Relaxed structures: CoSi

Biaxial strain was applied to CoSi in the (001) plane. Positive strain is tensile. The atoms and the rest of the lattice relaxed, so that the only stress is the imposed one.

CoSi (Pnma), relaxed in SG4 (VASP):
{"group": "Pnma", "cell": {"a": 5.308, "b": 2.841, "c": 5.957}, "sites": [["Co", "4c", 0.0043, 0.25, 0.8029], ["Si", "4c", 0.189, 0.25, 0.4428]]}

CoSi (Pnma), -2.4% biaxial strain in the (001) plane, relaxed in r2SCAN (our DFT code):
{"group": "Pnma", "cell": {"a": 5.124, "b": 2.824, "c": 6.101}, "sites": [["Co", "4c", 0.0022, 0.25, 0.7976], ["Si", "4c", 0.1899, 0.25, 0.4438]]}

CoSi (Pnma), -2.4% biaxial strain in the (001) plane, relaxed in PBEsol (our DFT code):
{"group": "Pnma", "cell": {"a": 5.15, "b": 2.806, "c": 6.076}, "sites": [["Co", "4c", 0.0027, 0.25, 0.7989], ["Si", "4c", 0.1909, 0.25, 0.4442]]}

CoSi (Pnma), -2.4% biaxial strain in the (001) plane, relaxed in SG4 (VASP):
{"group": "Pnma", "cell": {"a": 5.185, "b": 2.77, "c": 6.085}, "sites": [["Co", "4c", 0.0028, 0.25, 0.8], ["Si", "4c", 0.1908, 0.25, 0.4457]]}

CoSi (Pnma), -2.4% biaxial strain in the (001) plane, relaxed in HSE06 (our DFT code):
{"group": "Pnma", "cell": {"a": 5.107, "b": 2.768, "c": 6.125}, "sites": [["Co", "4c", 0.001, 0.25, 0.7945], ["Si", "4c", 0.1932, 0.25, 0.4456]]}

CoSi (Pnma), -2.4% biaxial strain in the (001) plane, relaxed in optB88-vdW (CP2K):
{"group": "Pnma", "cell": {"a": 5.143, "b": 2.913, "c": 6.114}, "sites": [["Co", "4c", 0.0025, 0.25, 0.7974], ["Si", "4c", 0.1905, 0.25, 0.4411]]}

CoSi (Pnma), -1.2% biaxial strain in the (001) plane, relaxed in r2SCAN (our DFT code):
{"group": "Pnma", "cell": {"a": 5.187, "b": 2.858, "c": 6.038}, "sites": [["Co", "4c", 0.0028, 0.25, 0.7991], ["Si", "4c", 0.1887, 0.25, 0.4425]]}

CoSi (Pnma), -1.2% biaxial strain in the (001) plane, relaxed in PBEsol (our DFT code):
{"group": "Pnma", "cell": {"a": 5.213, "b": 2.841, "c": 6.009}, "sites": [["Co", "4c", 0.0035, 0.25, 0.8005], ["Si", "4c", 0.1898, 0.25, 0.4427]]}

CoSi (Pnma), -1.2% biaxial strain in the (001) plane, relaxed in SG4 (VASP):
{"group": "Pnma", "cell": {"a": 5.249, "b": 2.804, "c": 6.019}, "sites": [["Co", "4c", 0.0036, 0.25, 0.8016], ["Si", "4c", 0.1897, 0.25, 0.4443]]}

CoSi (Pnma), -1.2% biaxial strain in the (001) plane, relaxed in HSE06 (our DFT code):
{"group": "Pnma", "cell": {"a": 5.17, "b": 2.802, "c": 6.061}, "sites": [["Co", "4c", 0.0014, 0.25, 0.7962], ["Si", "4c", 0.1917, 0.25, 0.4442]]}

CoSi (Pnma), -1.2% biaxial strain in the (001) plane, relaxed in optB88-vdW (CP2K):
{"group": "Pnma", "cell": {"a": 5.206, "b": 2.948, "c": 6.049}, "sites": [["Co", "4c", 0.0026, 0.25, 0.7989], ["Si", "4c", 0.1896, 0.25, 0.4395]]}

CoSi (Pnma), +1.2% biaxial strain in the (001) plane, relaxed in r2SCAN (our DFT code):
{"group": "Pnma", "cell": {"a": 5.313, "b": 2.928, "c": 5.923}, "sites": [["Co", "4c", 0.0036, 0.25, 0.8015], ["Si", "4c", 0.187, 0.25, 0.4399]]}

CoSi (Pnma), +1.2% biaxial strain in the (001) plane, relaxed in PBEsol (our DFT code):
{"group": "Pnma", "cell": {"a": 5.34, "b": 2.91, "c": 5.886}, "sites": [["Co", "4c", 0.0047, 0.25, 0.8032], ["Si", "4c", 0.1884, 0.25, 0.4399]]}

CoSi (Pnma), +1.2% biaxial strain in the (001) plane, relaxed in SG4 (VASP):
{"group": "Pnma", "cell": {"a": 5.377, "b": 2.872, "c": 5.898}, "sites": [["Co", "4c", 0.0049, 0.25, 0.8043], ["Si", "4c", 0.1884, 0.25, 0.4415]]}

CoSi (Pnma), +1.2% biaxial strain in the (001) plane, relaxed in HSE06 (our DFT code):
{"group": "Pnma", "cell": {"a": 5.296, "b": 2.87, "c": 5.95}, "sites": [["Co", "4c", 0.0018, 0.25, 0.7987], ["Si", "4c", 0.1894, 0.25, 0.4418]]}

CoSi (Pnma), +1.2% biaxial strain in the (001) plane, relaxed in optB88-vdW (CP2K):
{"group": "Pnma", "cell": {"a": 5.333, "b": 3.02, "c": 5.929}, "sites": [["Co", "4c", 0.0037, 0.25, 0.8009], ["Si", "4c", 0.1886, 0.25, 0.4367]]}

CoSi (Pnma), +2.4% biaxial strain in the (001) plane, relaxed in r2SCAN (our DFT code):
{"group": "Pnma", "cell": {"a": 5.376, "b": 2.963, "c": 5.869}, "sites": [["Co", "4c", 0.0039, 0.25, 0.8025], ["Si", "4c", 0.1864, 0.25, 0.4386]]}

CoSi (Pnma), +2.4% biaxial strain in the (001) plane, relaxed in PBEsol (our DFT code):
{"group": "Pnma", "cell": {"a": 5.403, "b": 2.944, "c": 5.828}, "sites": [["Co", "4c", 0.0052, 0.25, 0.8043], ["Si", "4c", 0.1881, 0.25, 0.4384]]}

CoSi (Pnma), +2.4% biaxial strain in the (001) plane, relaxed in SG4 (VASP):
{"group": "Pnma", "cell": {"a": 5.44, "b": 2.906, "c": 5.84}, "sites": [["Co", "4c", 0.0054, 0.25, 0.8054], ["Si", "4c", 0.188, 0.25, 0.4401]]}

CoSi (Pnma), +2.4% biaxial strain in the (001) plane, relaxed in HSE06 (our DFT code):
{"group": "Pnma", "cell": {"a": 5.358, "b": 2.904, "c": 5.9}, "sites": [["Co", "4c", 0.0018, 0.25, 0.7998], ["Si", "4c", 0.1885, 0.25, 0.4407]]}

CoSi (Pnma), +2.4% biaxial strain in the (001) plane, relaxed in optB88-vdW (CP2K):
{"group": "Pnma", "cell": {"a": 5.396, "b": 3.056, "c": 5.871}, "sites": [["Co", "4c", 0.0041, 0.25, 0.8019], ["Si", "4c", 0.1884, 0.25, 0.4351]]}

CoSi (Pnma), +2.4% biaxial strain in the (001) plane, other dimensions held, relaxed in r2SCAN (our DFT code):
{"group": "Pnma", "cell": {"a": 5.376, "b": 2.963, "c": 5.979}, "sites": [["Co", "4c", 0.0027, 0.25, 0.8008], ["Si", "4c", 0.1874, 0.25, 0.4395]]}

CoSi (Pnma), +2.4% biaxial strain in the (001) plane, other dimensions held, relaxed in PBEsol (our DFT code):
{"group": "Pnma", "cell": {"a": 5.403, "b": 2.944, "c": 5.946}, "sites": [["Co", "4c", 0.004, 0.25, 0.8026], ["Si", "4c", 0.189, 0.25, 0.4394]]}

CoSi (Pnma), +2.4% biaxial strain in the (001) plane, other dimensions held, relaxed in SG4 (VASP):
{"group": "Pnma", "cell": {"a": 5.44, "b": 2.906, "c": 5.957}, "sites": [["Co", "4c", 0.0042, 0.25, 0.8038], ["Si", "4c", 0.189, 0.25, 0.4411]]}

CoSi (Pnma), +2.4% biaxial strain in the (001) plane, other dimensions held, relaxed in HSE06 (our DFT code):
{"group": "Pnma", "cell": {"a": 5.358, "b": 2.904, "c": 6.003}, "sites": [["Co", "4c", 0.0008, 0.25, 0.7981], ["Si", "4c", 0.1896, 0.25, 0.4414]]}

CoSi (Pnma), +2.4% biaxial strain in the (001) plane, other dimensions held, relaxed in optB88-vdW (CP2K):
{"group": "Pnma", "cell": {"a": 5.396, "b": 3.056, "c": 5.988}, "sites": [["Co", "4c", 0.0028, 0.25, 0.8001], ["Si", "4c", 0.1895, 0.25, 0.4363]]}
